Crystal record: BaSeS (Cc)

The starting structure is that of BaS2 (C2/c), with half of the S replaced by Se in one ordered arrangement.

Method
The geometry is from LDA (our DFT code, 420 eV cutoff) under symmetry constraints. Single-point runs followed with the hybrid PBE0@PBE (GPAW). Values from the machine-learned potential MACE-MPA-0 follow a separate relaxation.

Computing times, on virtual CPUs of a shared Intel Xeon (Granite Rapids) server
Method | k-points | One run
LDA (our DFT code) | 6×6×3 | 28 s on 1 CPU
r2SCAN (our DFT code) | 6×6×3 | 61 s on 1 CPU
PBE0@PBE (GPAW) | 4×4×2 | not given
MACE-MPA-0 | n/a | under 1 s on 1 CPU
One run is the wall time to compute the 6-atom cell from scratch, at fixed geometry with those k-points, plus any analysis of its bands, orbitals and charges, which differs between methods.

The formation energy's elemental references include the S8 molecule.

Structure
{"space_group": "Cc (No. 9)", "abc_angstrom": [9.205, 4.73, 9.028], "angles": [90, 117.3, 90], "sites": [["S", "4a", 0.1555, 0.372, 0.0249], ["Se", "4a", 0.3441, 0.1341, 0.976], ["Ba", "4a", 0.0003, 0.1311, 0.2491]]}

Ba has 4 S at 3.13 to 3.26 and 4 Se at 3.14 to 3.25 Å.

Properties
Property | Method and value
Band gap (eV) | LDA gives 0.88, PBE0@PBE gives 2.60
Formation energy (eV/atom) | LDA gives −1.499, MACE-MPA-0 gives −1.379
Volume per atom (Å³) | LDA gives 29.10, MACE-MPA-0 gives 32.68
Bulk modulus (GPa) | LDA gives 42, MACE-MPA-0 gives 31
Harmonic-mean electron mass (m_e) | LDA gives 0.245
Shear modulus (GPa) | LDA gives 13, MACE-MPA-0 gives 11

In LDA the gap is indirect; the valence edge is mainly Se p and S p; the conduction edge is mainly Se p and S p. r2SCAN in our DFT code disagrees on the harmonic-mean electron mass, giving 0.352 m_e.

Stability
At 0 K, LDA finds no imaginary vibration at the zone centre.